Trigonal Y3InGa2N6 from first principles

This crystal was built from ScInN2 (P3m1; itself made from InN by substitution) by replacing 66.7% of the In by Ga in an ordered pattern, then replacing Sc by Y.

Structure relaxed by PBEsol in our DFT code. Also run on that structure: AM05 (VASP). Relaxed separately: the machine-learned potential PET-OMAD-S and r2SCAN (our DFT code).

Computing times, on virtual CPUs of a shared Intel Xeon (Granite Rapids) server
Method | k-points | One run
PBEsol (our DFT code) | 10×10×2 | 1.8 min on 1 CPU
AM05 (VASP) | 10×10×2 | not given
r2SCAN (our DFT code) | 10×10×2 | 48 s on 1 CPU
PET-OMAD-S | n/a | under 1 s on 1 CPU
One run is the wall time to compute the 12-atom cell from scratch, at fixed geometry with those k-points, plus any analysis of its bands, orbitals and charges, which differs between methods.

The crystal is trigonal (P3m1). Its primitive cell in fractional coordinates:
a, b, c = 3.544, 3.544, 16.861 Å; α, β, γ = 90°, 90°, 120°
N 0 0 0.273
N 0.6667 0.3333 0.13
N 0 0 0.6318
N 0.6667 0.3333 0.4499
N 0 0 0.9614
N 0.6667 0.3333 0.8158
Y 0 0 0.4972
Y 0.6667 0.3333 0.3151
Y 0.6667 0.3333 0.6797
Ga 0 0 0.1595
Ga 0 0 0.8467
In 0.6667 0.3333 0.0001

Y has 4 N at 2.17 to 2.29 Å; In has 4 N at 2.15 to 2.19 Å; Ga has 4 N at 1.91 to 2.11 Å.

Band gap (eV): PBEsol gives 0.93, r2SCAN gives 1.24, AM05 gives 1.03
Formation energy (eV/atom): PBEsol gives −0.861, PET-OMAD-S gives −0.894, r2SCAN gives −0.959
Volume per atom (Å³): PBEsol gives 15.28, PET-OMAD-S gives 15.30, r2SCAN gives 15.49
Bulk modulus (GPa): PET-OMAD-S gives 127
Harmonic-mean electron mass (m_e): PBEsol gives 0.190, r2SCAN gives 0.207, AM05 gives 0.203
Harmonic-mean hole mass (m_e): PBEsol gives 0.66, r2SCAN gives 0.75

In PBEsol the gap is direct; the valence edge is mainly N p.

At 0 K, PET-OMAD-S finds no imaginary vibration in a supercell of 48 atoms.